W2ReS6O3 (Cmmm)

W2ReS6O3 was derived from W2MoO9 (Cmmm; itself made from WO3 by substitution) by replacing 66.7% of the O by S in an ordered pattern, then replacing Mo by Re.

VASP relaxed the cell in PBEsol, with PBE PAW potentials (O, S, W_sv, Re), a 520 eV cutoff, Gaussian smearing of 0.1 eV. A copy was also relaxed with the machine-learned potential PET-OMat-S.

Computing times, on virtual CPUs of a shared server
Method | k-points | One run
PBEsol (VASP) | 4×4×9 | 2.7 min on 4 CPUs
r2SCAN (VASP) | 4×4×9 | 8.9 min on 4 CPUs
PET-OMat-S | n/a | under 1 s on 1 CPU
One run is the wall time to compute the 12-atom cell from scratch, at fixed geometry with those k-points, plus any analysis of its bands, orbitals and charges, which differs between methods.

A machine-learned potential finds that this structure, once disturbed, distorts and gains at least 51 meV per atom. The density of states is a broadened average over interpolated bands, and can be 20% or more from the value at the Fermi level itself. The formation energy's elemental references include the S8 molecule.

The crystal is orthorhombic (Cmmm). Its primitive cell in JSON:
{"lattice_angstrom": [[0.0, -7.8139, -4.5437], [0.0, 7.8139, -4.5437], [3.768, 0.0, 0.0]], "species": ["S", "S", "S", "S", "S", "S", "O", "O", "O", "Re", "W", "W"], "fractional": [[0.5766, 0.7861, 0.0], [0.2148, 0.7852, 0.0], [0.4234, 0.2139, 0.0], [0.7861, 0.5766, 0.0], [0.2139, 0.4234, 0.0], [0.7852, 0.2148, 0.0], [0.5, 0.5, 0.5], [0.0, 0.5, 0.5], [0.5, 0.0, 0.5], [0.5, 0.5, 0.0], [0.5, 0.0, 0.0], [0.0, 0.5, 0.0]]}

Property | PBEsol | PET-OMat-S
Formation energy (eV/atom) | −0.649 | n/a
Volume per atom (Å³) | 22.30 | 22.82
Bulk modulus (GPa) | n/a | 92
Density of states within 0.4 eV of E_F (states/eV per atom) | 0.37 | n/a

It has no band gap in PBEsol, and the states at the Fermi level are mainly S p, Re d and W d.

At 0 K, PET-OMat-S finds it unstable, with imaginary vibration at the zone centre (down to 177i cm⁻¹).